Relaxed structures: Nb2AsP

A uniaxial stress strained Nb2AsP along [100]. Positive strain is tensile. Indices refer to the conventional cell of the ordered crystal (Imm2). On the tetragonal axes of the simpler crystal in which As and P aren't told apart, [100] is of the type <100>. The atoms and the rest of the lattice relaxed, so that the only stress is the imposed one.

Nb2AsP (Imm2), -1% uniaxial strain along [100], relaxed in PBE:
{"group": "Imm2", "cell": {"a": 3.352, "b": 3.446, "c": 11.63}, "sites": [["As", "2a", 0, 0, 0.9169], ["Nb", "2a", 0, 0, 0.5043], ["Nb", "2b", 0, 0.5, 0.7457], ["P", "2b", 0, 0.5, 0.1678]]}

Nb2AsP (Imm2), -0.5% uniaxial strain along [100], relaxed in PBE:
{"group": "Imm2", "cell": {"a": 3.368, "b": 3.439, "c": 11.616}, "sites": [["As", "2a", 0, 0, 0.9171], ["Nb", "2a", 0, 0, 0.5044], ["Nb", "2b", 0, 0.5, 0.7455], ["P", "2b", 0, 0.5, 0.1677]]}

Nb2AsP (Imm2), +0.5% uniaxial strain along [100], relaxed in PBE:
{"group": "Imm2", "cell": {"a": 3.402, "b": 3.426, "c": 11.587}, "sites": [["As", "2a", 0, 0, 0.9174], ["Nb", "2a", 0, 0, 0.5045], ["Nb", "2b", 0, 0.5, 0.7451], ["P", "2b", 0, 0.5, 0.1676]]}

Nb2AsP (Imm2), +1% uniaxial strain along [100], relaxed in PBE:
{"group": "Imm2", "cell": {"a": 3.419, "b": 3.42, "c": 11.574}, "sites": [["As", "2a", 0, 0, 0.9176], ["Nb", "2a", 0, 0, 0.5046], ["Nb", "2b", 0, 0.5, 0.745], ["P", "2b", 0, 0.5, 0.1676]]}

Nb2AsP (Imm2), +1% uniaxial strain along [100], other dimensions held, relaxed in PBE:
{"group": "Imm2", "cell": {"a": 3.419, "b": 3.433, "c": 11.601}, "sites": [["As", "2a", 0, 0, 0.9176], ["Nb", "2a", 0, 0, 0.5046], ["Nb", "2b", 0, 0.5, 0.745], ["P", "2b", 0, 0.5, 0.1676]]}
